Y2NiSnO6 (P4/mmm)

Y2NiSnO6 was derived from La2CoSnO6 (P4/mmm; itself made from LaTiO3 by substitution) by replacing Co by Ni, then replacing La by Y.

PBEsol: plane-wave DFT (VASP), gave the structure
SevenNet-0: machine-learned potential, relaxed for itself
HSEsol: hybrid DFT (VASP), at the PBEsol geometry

Computing times, on virtual CPUs of a shared Intel Xeon server
Method | k-points | One run
PBEsol (VASP) | 8×8×4 | 82 s on 6 CPUs
HSEsol (VASP) | 5×5×2 | 17 min on 16 CPUs
SevenNet-0 | n/a | under 1 s on 1 CPU
One run is the wall time to compute the 10-atom cell from scratch, at fixed geometry with those k-points, plus any analysis of its bands, orbitals and charges, which differs between methods.

A machine-learned potential finds that this structure, once disturbed, distorts and gains at least 388 meV per atom. PBEsol often misses the gap of magnetic compounds like this one. The density of states is a broadened average over interpolated bands, and can be 20% or more from the value at the Fermi level itself. The spins were started parallel, and another order may lie lower.

The crystal is tetragonal (P4/mmm). Its primitive cell in JSON:
{"lattice_angstrom": [[3.8732, 0.0, 0.0], [0.0, 3.8732, 0.0], [0.0, 0.0, 7.8996]], "species": ["O", "O", "O", "O", "O", "O", "Ni", "Sn", "Y", "Y"], "fractional": [[0.5, 0.5, 0.7577], [0.0, 0.5, 0.0], [0.5, 0.0, 0.0], [0.5, 0.5, 0.2423], [0.0, 0.5, 0.5], [0.5, 0.0, 0.5], [0.5, 0.5, 0.0], [0.5, 0.5, 0.5], [0.0, 0.0, 0.795], [0.0, 0.0, 0.205]]}

Property | Method and value
Formation energy (eV/atom) | PBEsol gives −2.139
Spin moment per atom (μB) | PBEsol gives 0.05, HSEsol gives 0.20
Volume per atom (Å³) | PBEsol gives 11.85, SevenNet-0 gives 12.47
Density of states at E_F (states/eV per atom) | PBEsol gives 0.20

It has no band gap in PBEsol, and the states at the Fermi level are mainly Ni d and Y d.

At 0 K, SevenNet-0 finds it unstable, with imaginary vibration at the zone centre (down to 206i cm⁻¹).